Relaxed structures: TaSnSe4

In a sheet of TaSnSe4, every Se atom was replaced by S or Te. Each began in the structure of TaSnSe4, and the atoms and the in-plane lattice relaxed within its symmetry.

A sheet of TaSnS4, relaxed in PBEsol (VASP):
12
Lattice="3.4785 0 0 0 12.3963 0 0 0 16.267" pbc="T T F"
S 1.739 4.137 6.557
S 1.739 10.336 6.621
S 0 1.231 6.712
S 0 7.046 6.763
Sn 1.739 0.027 8.148
Ta 0 3.31 8.082
Sn 0 9.251 8.119
Ta 1.739 5.968 8.185
S 1.739 2.232 9.504
S 1.739 8.047 9.555
S 0 11.338 9.646
S 0 5.141 9.71

A sheet of TaSnTe4, relaxed in PBEsol (VASP):
12
Lattice="3.7229 0 0 0 13.8458 0 0 0 16.7483" pbc="T T F"
Te 1.861 4.653 6.369
Te 1.861 11.618 6.551
Te 0 1.587 6.661
Te 0 7.813 6.832
Sn 1.861 0.066 8.349
Ta 0 3.881 8.291
Sn 0 10.297 8.399
Ta 1.861 6.482 8.457
Te 1.861 2.55 9.916
Te 1.861 8.776 10.087
Te 0 12.591 10.197
Te 0 5.71 10.379

A sheet of TaSnS4, held on the lattice of TaSnSe4, relaxed in PBEsol (VASP):
12
Lattice="3.589 0 0 0 12.9329 0 0 0 16.4545" pbc="T T F"
S 1.795 4.328 6.714
S 1.795 10.795 6.758
S 0 1.323 6.889
S 0 7.305 6.88
Ta 0 3.435 8.186
Sn 0 9.641 8.175
Sn 1.795 0.039 8.279
Ta 1.795 6.245 8.268
S 1.795 2.375 9.574
S 1.795 8.357 9.566
S 0 5.352 9.74
S 0 11.817 9.696
